Relaxed structures: Y2Si2O7

In Y2Si2O7, one Si atom in 8 (site 1 of 2) was replaced by B, Fe or Ge. All runs used one cell of 44 atoms, in which the atoms and the lattice relaxed.

Y2Si2O7 (P21/m), relaxed in r2SCAN+rVV10:
{"group": "P2_1/m", "cell": {"a": 5.017, "b": 8.055, "c": 7.318, "beta": 108.93}, "sites": [["O", "2e", 0.0125, 0.25, 0.6644], ["O", "2e", 0.0719, 0.25, 0.3115], ["O", "2e", 0.424, 0.75, 0.1846], ["O", "4f", 0.2194, 0.0842, 0.9671], ["O", "4f", 0.3297, 0.5797, 0.5941], ["Si", "2e", 0.1529, 0.75, 0.574], ["Si", "2e", 0.2899, 0.25, 0.8685], ["Y", "4f", 0.2273, 0.5082, 0.2524]]}

B substituting for Si (site 1 of 2) in Y2Si2O7 (P21/m), 1 in 8, spin-polarized, relaxed in HSE06:
44
Lattice="2.7134 0 6.9501 0 7.9772 0 -10.1184 0 -0.0372" pbc="T T T"
O -6.21 4.658 0.195
O -6.21 7.308 0.195
O -1.172 4.661 0.286
O -1.172 7.305 0.286
Si -6.801 5.983 0.883
Si -1.754 5.983 1.012
O -8.363 5.983 1.229
O -3.328 5.983 1.322
Y -4.487 4.044 1.717
Y -4.487 7.922 1.717
Y 0.57 4.096 1.763
Y 0.57 7.87 1.763
O -5.502 1.994 2.148
O -0.365 1.994 2.177
O -5.907 5.983 2.302
O -0.82 5.983 2.39
O -2.632 0.638 2.784
O -2.632 3.35 2.784
O -7.745 0.632 2.857
Si -1.784 1.994 2.926
O -7.745 3.357 2.857
Si -6.886 1.994 2.97
Si -5.611 5.983 3.947
B -0.655 5.983 3.926
O -4.76 4.624 4.077
O -4.76 7.342 4.077
O 0.295 4.891 4.152
O 0.295 7.075 4.152
O -6.584 1.994 4.61
O -1.511 1.994 4.578
O -1.877 5.983 4.621
O -6.989 5.983 4.772
Y -2.887 0.014 5.134
Y -2.887 3.975 5.134
Y -7.977 0.034 5.217
Y -7.977 3.954 5.217
O -4.08 1.994 5.615
O 0.956 1.994 5.599
Si -5.635 1.994 5.995
Si -0.601 1.994 5.986
O -6.239 0.664 6.687
O -1.164 0.659 6.669
O -6.239 3.325 6.687
O -1.164 3.33 6.669

B substituting for Si (site 1 of 2) in Y2Si2O7 (P21/m), 1 in 8, spin-polarized, relaxed in PBEsol:
44
Lattice="2.684 0 6.9119 0 7.9562 0 -10.0805 0 -0.0091" pbc="T T T"
O -6.198 4.633 0.194
O -6.198 7.301 0.194
O -1.182 4.634 0.273
O -1.182 7.3 0.273
Si -6.801 5.967 0.878
Si -1.768 5.967 0.996
O -8.368 5.967 1.238
O -3.348 5.967 1.321
Y -4.5 4.043 1.729
Y -4.5 7.891 1.729
Y 0.537 4.092 1.768
Y 0.537 7.843 1.768
O -5.468 1.989 2.138
O -0.357 1.989 2.152
O -5.897 5.967 2.304
O -0.822 5.967 2.379
O -2.63 0.618 2.769
O -2.63 3.36 2.769
O -7.716 0.612 2.852
Si -1.786 1.989 2.902
O -7.716 3.366 2.852
Si -6.862 1.989 2.96
B -0.634 5.967 3.929
Si -5.605 5.967 3.96
O -4.754 4.596 4.082
O 0.276 4.838 4.138
O 0.276 7.096 4.138
O -4.754 7.338 4.082
O -6.568 1.989 4.61
O -1.517 1.989 4.564
O -1.868 5.967 4.626
O -6.995 5.967 4.782
Y -2.869 0.024 5.114
Y -2.869 3.955 5.114
Y -7.945 0.045 5.207
Y -7.945 3.933 5.207
O -4.049 1.989 5.609
O 0.963 1.989 5.58
Si -5.612 1.989 6.005
Si -0.599 1.989 5.98
O -6.225 0.649 6.69
O -1.173 0.643 6.657
O -6.225 3.329 6.69
O -1.173 3.335 6.657

B substituting for Si (site 1 of 2) in Y2Si2O7 (P21/m), 1 in 8, spin-polarized, relaxed in r2SCAN:
44
Lattice="2.7015 0 6.9406 0 7.99 0 -10.0999 0 -0.027" pbc="T T T"
O -6.21 4.665 0.197
O -6.21 7.32 0.197
O -1.183 4.666 0.28
O -1.183 7.319 0.28
Si -6.802 5.993 0.884
Si -1.763 5.993 1.005
O -8.365 5.993 1.233
O -3.337 5.993 1.321
Y -4.492 4.052 1.723
Y -4.492 7.933 1.723
Y 0.554 4.103 1.768
Y 0.554 7.882 1.768
O -5.482 1.998 2.144
O -0.358 1.998 2.168
O -5.912 5.993 2.308
O -0.832 5.993 2.387
O -2.621 0.635 2.778
O -2.621 3.36 2.778
O -7.721 0.629 2.853
Si -1.778 1.998 2.92
O -7.721 3.366 2.853
Si -6.867 1.998 2.969
B -0.655 5.993 3.932
Si -5.612 5.993 3.953
O -4.766 4.628 4.085
O -4.766 7.357 4.085
O 0.278 4.881 4.153
O 0.278 7.104 4.153
O -6.56 1.998 4.609
O -1.499 1.998 4.572
O -1.881 5.993 4.626
O -6.993 5.993 4.777
Y -2.878 0.017 5.131
Y -2.878 3.978 5.131
Y -7.957 0.038 5.216
Y -7.957 3.957 5.216
O -4.062 1.998 5.619
O 0.963 1.998 5.596
Si -5.619 1.998 6.002
Si -0.595 1.998 5.986
O -6.223 0.664 6.692
O -1.159 0.659 6.668
O -6.223 3.331 6.692
O -1.159 3.336 6.668

B substituting for Si (site 1 of 2) in Y2Si2O7 (P21/m), 1 in 8, spin-polarized, relaxed in r2SCAN+rVV10:
44
Lattice="2.683 0 6.91 0 7.9702 0 -10.0629 0 -0.0144" pbc="T T T"
O -6.198 4.649 0.199
O -6.198 7.306 0.199
O -1.187 4.65 0.277
O -1.187 7.305 0.277
Si -6.791 5.978 0.882
Si -1.769 5.978 0.996
O -8.353 5.978 1.233
O -3.342 5.978 1.312
Y -4.489 4.044 1.724
Y -4.489 7.911 1.724
Y 0.54 4.094 1.764
Y 0.54 7.861 1.764
O -5.457 1.993 2.137
O -0.352 1.993 2.153
O -5.904 5.978 2.308
O -0.843 5.978 2.381
O -7.69 0.621 2.847
O -2.609 0.627 2.764
O -7.69 3.364 2.847
O -2.609 3.358 2.764
Si -1.772 1.993 2.904
Si -6.841 1.993 2.962
Si -5.6 5.978 3.95
B -0.662 5.978 3.92
O -4.759 4.61 4.08
O 0.269 4.864 4.141
O 0.269 7.092 4.141
O -4.759 7.345 4.08
O -6.532 1.993 4.599
O -1.49 1.993 4.554
O -1.885 5.978 4.618
O -6.979 5.978 4.776
Y -2.865 0.02 5.113
Y -2.865 3.965 5.113
Y -7.925 0.041 5.203
Y -7.925 3.944 5.203
O -4.038 1.993 5.604
O 0.966 1.993 5.576
Si -5.594 1.993 5.994
Si -0.59 1.993 5.969
O -1.156 0.653 6.647
O -1.156 3.332 6.647
O -6.197 0.658 6.68
O -6.197 3.327 6.68

Fe substituting for Si (site 1 of 2) in Y2Si2O7 (P21/m), 1 in 8, spin-polarized, relaxed in HSE06:
44
Lattice="2.657 0 6.9864 0 8.11 0 -10.0431 0 0.016" pbc="T T T"
O -1.182 4.743 0.171
O -1.182 7.422 0.171
O -6.171 4.742 0.256
O -6.171 7.423 0.256
Si -6.745 6.083 0.937
Si -1.719 6.083 0.891
O -8.302 6.083 1.304
O -3.27 6.083 1.317
Y 0.545 4.123 1.73
Y 0.545 8.042 1.73
Y -4.436 4.12 1.769
Y -4.436 8.045 1.769
O -5.414 2.028 2.197
O -0.405 2.028 2.174
O -0.727 6.083 2.228
O -5.826 6.083 2.343
O -7.663 0.661 2.859
O -2.633 0.665 2.88
O -7.663 3.394 2.859
O -2.633 3.39 2.88
Si -6.812 2.028 2.988
Si -1.777 2.028 3.012
Si -5.61 6.083 4.002
O 0.169 4.502 4.14
Fe -0.526 6.083 4.097
O 0.169 7.663 4.14
O -4.764 4.718 4.164
O -4.764 7.447 4.164
O -6.547 2.028 4.647
O -1.525 2.028 4.667
O -7.038 6.083 4.755
O -2.001 6.083 4.981
Y -7.935 0.094 5.231
Y -7.935 3.961 5.231
Y -2.929 0.084 5.255
Y -2.929 3.971 5.255
O -4.083 2.028 5.713
O 0.956 2.028 5.721
Si -5.645 2.028 6.064
Si -0.609 2.028 6.075
O -6.233 0.695 6.746
O -6.233 3.36 6.746
O -1.202 0.701 6.769
O -1.202 3.354 6.769

Fe substituting for Si (site 1 of 2) in Y2Si2O7 (P21/m), 1 in 8, spin-polarized, relaxed in PBEsol:
44
Lattice="2.6274 0 6.9443 0 8.0821 0 -9.9953 0 0.0403" pbc="T T T"
O -6.153 4.711 0.25
O -1.188 4.713 0.167
O -6.153 7.412 0.25
O -1.188 7.41 0.167
Si -6.738 6.062 0.922
Si -1.737 6.062 0.881
O -8.301 6.062 1.304
O -3.292 6.062 1.318
Y 0.513 4.118 1.728
Y 0.513 8.005 1.728
Y -4.448 4.114 1.777
Y -4.448 8.009 1.777
O -0.39 2.021 2.142
O -5.382 2.021 2.18
O -0.737 6.062 2.23
O -5.816 6.062 2.34
O -7.634 0.639 2.856
O -2.625 0.644 2.856
O -7.634 3.402 2.856
O -2.625 3.397 2.856
Si -6.787 2.021 2.976
Si -1.772 2.021 2.981
Si -5.596 6.062 4.007
O 0.142 4.458 4.127
Fe -0.522 6.062 4.097
O 0.142 7.665 4.127
O -4.752 4.684 4.161
O -4.752 7.439 4.161
O -6.519 2.021 4.642
O -1.519 2.021 4.646
O -7.034 6.062 4.763
O -2.002 6.062 4.992
Y -7.889 0.098 5.217
Y -2.892 0.088 5.22
Y -7.889 3.943 5.217
Y -2.892 3.953 5.22
O -4.041 2.021 5.703
O 0.973 2.021 5.701
Si -5.609 2.021 6.067
Si -0.598 2.021 6.064
O -6.211 0.678 6.742
O -6.211 3.363 6.742
O -1.2 0.684 6.752
O -1.2 3.357 6.752

Fe substituting for Si (site 1 of 2) in Y2Si2O7 (P21/m), 1 in 8, spin-polarized, relaxed in r2SCAN:
44
Lattice="2.6439 0 6.9724 0 8.124 0 -10.0149 0 0.0241" pbc="T T T"
O -1.19 4.751 0.172
O -1.19 7.435 0.172
O -6.167 4.749 0.252
O -6.167 7.437 0.252
Si -6.742 6.093 0.93
Si -1.73 6.093 0.89
O -8.301 6.093 1.298
O -3.281 6.093 1.317
Y 0.527 4.132 1.732
Y 0.527 8.054 1.732
Y -4.442 4.128 1.771
Y -4.442 8.058 1.771
O -5.392 2.031 2.189
O -0.394 2.031 2.161
O -0.746 6.093 2.236
O -5.834 6.093 2.345
O -7.633 0.658 2.855
O -2.618 0.663 2.866
O -7.633 3.404 2.855
O -2.618 3.399 2.866
Si -6.789 2.031 2.985
Si -1.767 2.031 3
Si -5.606 6.093 4.002
O 0.151 4.492 4.138
Fe -0.523 6.093 4.105
O 0.151 7.694 4.138
O -4.765 4.723 4.165
O -4.765 7.463 4.165
O -6.513 2.031 4.642
O -1.506 2.031 4.655
O -7.035 6.093 4.759
O -2.007 6.093 4.993
Y -7.903 0.094 5.226
Y -2.907 0.084 5.24
Y -7.903 3.968 5.226
Y -2.907 3.978 5.24
O -4.056 2.031 5.713
O 0.968 2.031 5.718
Si -5.618 2.031 6.066
Si -0.598 2.031 6.07
O -6.209 0.696 6.746
O -6.209 3.366 6.746
O -1.192 0.701 6.762
O -1.192 3.361 6.762

Fe substituting for Si (site 1 of 2) in Y2Si2O7 (P21/m), 1 in 8, spin-polarized, relaxed in r2SCAN+rVV10:
44
Lattice="2.6227 0 6.9398 0 8.1087 0 -9.9637 0 0.035" pbc="T T T"
O -6.147 4.736 0.25
O -1.193 4.74 0.169
O -6.147 7.427 0.25
O -1.193 7.423 0.169
Si -6.723 6.082 0.923
Si -1.736 6.082 0.884
O -8.279 6.082 1.298
O -3.286 6.082 1.308
Y 0.511 4.125 1.727
Y 0.511 8.038 1.727
Y -4.435 4.123 1.77
Y -4.435 8.04 1.77
O -0.387 2.027 2.141
O -5.358 2.027 2.175
O -0.76 6.082 2.237
O -5.818 6.082 2.34
O -7.591 0.651 2.845
O -7.591 3.404 2.845
O -2.603 0.655 2.85
O -2.603 3.399 2.85
Si -6.753 2.027 2.973
Si -1.758 2.027 2.983
Si -5.588 6.082 3.994
O 0.137 4.473 4.127
Fe -0.519 6.082 4.099
O 0.137 7.69 4.127
O -4.753 4.708 4.158
O -4.753 7.455 4.158
O -6.472 2.027 4.627
O -1.491 2.027 4.634
O -7.018 6.082 4.748
O -1.999 6.082 4.992
Y -7.856 0.095 5.21
Y -2.883 0.085 5.214
Y -7.856 3.959 5.21
Y -2.883 3.969 5.214
O -4.021 2.027 5.698
O 0.977 2.027 5.701
Si -5.582 2.027 6.054
Si -0.589 2.027 6.053
O -6.174 0.691 6.73
O -1.184 0.696 6.74
O -6.174 3.363 6.73
O -1.184 3.358 6.74

Ge substituting for Si (site 1 of 2) in Y2Si2O7 (P21/m), 1 in 8, relaxed in HSE06:
44
Lattice="2.6877 0 6.9768 0 8.0796 0 -10.1364 0 0.0071" pbc="T T T"
O -1.171 4.724 0.202
O -1.171 7.395 0.202
O -6.24 4.722 0.26
O -6.24 7.398 0.26
Si -6.815 6.06 0.947
Si -1.745 6.06 0.896
O -8.376 6.06 1.318
O -3.305 6.06 1.286
Y 0.584 4.099 1.747
Y 0.584 8.021 1.747
Y -4.476 4.104 1.758
Y -4.476 8.016 1.758
O -5.447 2.02 2.198
O -0.405 2.02 2.191
O -5.879 6.06 2.339
O -0.796 6.06 2.272
O -7.707 0.66 2.833
O -7.707 3.38 2.833
O -2.655 0.657 2.862
O -2.655 3.383 2.862
Si -6.855 2.02 2.975
Si -1.798 2.02 2.997
Si -5.652 6.06 3.996
O 0.295 4.585 4.122
O -4.81 4.691 4.145
Ge -0.597 6.06 4.057
O -4.81 7.428 4.145
O 0.295 7.534 4.122
O -6.611 2.02 4.639
O -1.555 2.02 4.653
O -7.063 6.06 4.772
O -2.109 6.06 4.871
Y -8.002 0.079 5.218
Y -2.993 0.084 5.249
Y -8.002 3.961 5.218
Y -2.993 3.955 5.249
O -4.14 2.02 5.694
O 0.943 2.02 5.689
Si -0.621 2.02 6.049
Si -5.703 2.02 6.051
O -6.28 0.688 6.74
O -1.217 0.691 6.743
O -1.217 3.349 6.743
O -6.28 3.351 6.74

Ge substituting for Si (site 1 of 2) in Y2Si2O7 (P21/m), 1 in 8, relaxed in PBEsol:
44
Lattice="2.6621 0 6.9411 0 8.0515 0 -10.1014 0 0.0308" pbc="T T T"
O -1.176 4.694 0.191
O -1.176 7.383 0.191
O -6.227 4.69 0.258
O -6.227 7.387 0.258
Si -6.813 6.039 0.938
Si -1.761 6.039 0.881
O -8.379 6.039 1.323
O -3.326 6.039 1.283
Y 0.553 4.094 1.743
Y 0.553 7.983 1.743
Y -4.489 4.098 1.768
Y -4.489 7.979 1.768
O -5.42 2.013 2.185
O -0.395 2.013 2.164
O -5.868 6.039 2.339
O -0.8 6.039 2.264
O -7.687 0.639 2.831
O -2.652 0.636 2.847
O -7.687 3.387 2.831
O -2.652 3.39 2.847
Si -6.838 2.013 2.964
Si -1.797 2.013 2.973
Si -5.644 6.039 4.007
O 0.277 4.543 4.114
O -4.805 4.656 4.148
Ge -0.604 6.039 4.064
O -4.805 7.421 4.148
O 0.277 7.534 4.114
O -6.591 2.013 4.637
O -1.554 2.013 4.639
O -7.067 6.039 4.78
O -2.131 6.039 4.874
Y -7.962 0.087 5.208
Y -2.969 0.095 5.224
Y -7.962 3.939 5.208
Y -2.969 3.93 5.224
O -4.109 2.013 5.69
O 0.959 2.013 5.67
Si -0.611 2.013 6.042
Si -5.677 2.013 6.058
O -6.264 0.671 6.74
O -1.217 0.674 6.731
O -6.264 3.354 6.74
O -1.217 3.352 6.731

Ge substituting for Si (site 1 of 2) in Y2Si2O7 (P21/m), 1 in 8, relaxed in r2SCAN:
44
Lattice="2.677 0 6.9662 0 8.0887 0 -10.1161 0 0.0149" pbc="T T T"
O -1.18 4.728 0.2
O -1.18 7.405 0.2
O -6.238 4.726 0.259
O -6.238 7.407 0.259
Si -6.815 6.067 0.944
Si -1.756 6.067 0.892
O -8.377 6.067 1.314
O -3.317 6.067 1.282
Y 0.567 4.106 1.746
Y 0.567 8.027 1.746
Y -4.482 4.111 1.763
Y -4.482 8.022 1.763
O -5.428 2.022 2.195
O -0.397 2.022 2.18
O -5.887 6.067 2.344
O -0.812 6.067 2.274
O -7.686 0.656 2.83
O -7.686 3.388 2.83
O -2.643 0.653 2.854
O -2.643 3.391 2.854
Si -6.838 2.022 2.973
Si -1.79 2.022 2.99
Si -5.651 6.067 4.001
O 0.279 4.581 4.124
O -4.813 4.693 4.15
Ge -0.603 6.067 4.061
O -4.813 7.441 4.15
O 0.279 7.552 4.124
O -6.585 2.022 4.635
O -1.538 2.022 4.644
O -7.062 6.067 4.779
O -2.117 6.067 4.876
Y -7.976 0.081 5.215
Y -2.977 0.088 5.24
Y -7.976 3.964 5.215
Y -2.977 3.957 5.24
O -4.12 2.022 5.693
O 0.955 2.022 5.686
Si -0.611 2.022 6.047
Si -5.682 2.022 6.053
O -6.26 0.688 6.74
O -1.208 0.69 6.739
O -6.26 3.357 6.74
O -1.208 3.354 6.739

Ge substituting for Si (site 1 of 2) in Y2Si2O7 (P21/m), 1 in 8, relaxed in r2SCAN+rVV10:
44
Lattice="2.6556 0 6.9354 0 8.0716 0 -10.0692 0 0.0278" pbc="T T T"
O -1.183 4.715 0.196
O -1.183 7.392 0.196
O -6.219 4.712 0.26
O -6.219 7.396 0.26
Si -6.797 6.054 0.94
Si -1.761 6.054 0.884
O -8.358 6.054 1.316
O -3.321 6.054 1.275
Y 0.55 4.099 1.741
Y 0.55 8.008 1.741
Y -4.476 4.104 1.763
Y -4.476 8.003 1.763
O -5.4 2.018 2.181
O -0.391 2.018 2.163
O -5.873 6.054 2.342
O -0.823 6.054 2.27
O -7.648 0.648 2.825
O -2.629 0.646 2.841
O -7.648 3.387 2.825
O -2.629 3.39 2.841
Si -6.806 2.018 2.964
Si -1.782 2.018 2.974
Si -5.634 6.054 3.996
O 0.264 4.562 4.114
O -4.803 4.676 4.145
Ge -0.606 6.054 4.054
O -4.803 7.432 4.145
O 0.264 7.545 4.114
O -6.546 2.018 4.624
O -1.525 2.018 4.626
O -7.045 6.054 4.774
O -2.12 6.054 4.868
Y -7.933 0.082 5.202
Y -2.957 0.09 5.219
Y -2.957 3.946 5.219
Y -7.933 3.953 5.202
O -4.089 2.018 5.687
O 0.962 2.018 5.669
Si -5.651 2.018 6.046
Si -0.602 2.018 6.032
O -6.23 0.683 6.728
O -1.201 0.685 6.719
O -6.23 3.353 6.728
O -1.201 3.351 6.719
